Relaxed structures: Li2ClI

Biaxial strain was applied to Li2ClI in the (10-10) plane. Positive strain is tensile. Indices refer to the conventional cell of the ordered crystal (R-3m). On the cubic axes of the simpler crystal in which Cl and I aren't told apart, (10-10) is of the type {211}. The atoms and the rest of the lattice relaxed, so that the only stress is the imposed one.

Li2ClI (R-3m), relaxed in LDA (VASP):
{"group": "R-3m", "cell": {"a": 3.859, "c": 18.619}, "sites": [["Cl", "3b", 0, 0, 0.5], ["I", "3a", 0, 0, 0], ["Li", "6c", 0, 0, 0.2389]]}

Li2ClI (R-3m), -1.2% biaxial strain in the (10-10) plane, relaxed in LDA (VASP):
{"group": "C2/m", "cell": {"a": 6.74, "b": 3.812, "c": 6.54, "beta": 110.33}, "sites": [["Cl", "2d", 0, 0.5, 0.5], ["I", "2a", 0, 0, 0], ["Li", "4i", 0.2356, 0, 0.7162]]}

Li2ClI (R-3m), -2.4% biaxial strain in the (10-10) plane, relaxed in LDA (VASP):
{"group": "C2/m", "cell": {"a": 6.803, "b": 3.766, "c": 6.485, "beta": 110.93}, "sites": [["Cl", "2d", 0, 0.5, 0.5], ["I", "2a", 0, 0, 0], ["Li", "4i", 0.2324, 0, 0.7159]]}

Li2ClI (R-3m), -3.6% biaxial strain in the (10-10) plane, relaxed in LDA (VASP):
{"group": "C2/m", "cell": {"a": 6.879, "b": 3.72, "c": 6.435, "beta": 111.61}, "sites": [["Cl", "2d", 0, 0.5, 0.5], ["I", "2a", 0, 0, 0], ["Li", "4i", 0.2289, 0, 0.716]]}

Li2ClI (R-3m), -3.6% biaxial strain in the (10-10) plane, other dimensions held, relaxed in LDA (VASP):
{"group": "C2/m", "cell": {"a": 6.683, "b": 3.72, "c": 6.384, "beta": 110.42}, "sites": [["Cl", "2d", 0, 0.5, 0.5], ["I", "2a", 0, 0, 0], ["Li", "4i", 0.2345, 0, 0.7147]]}
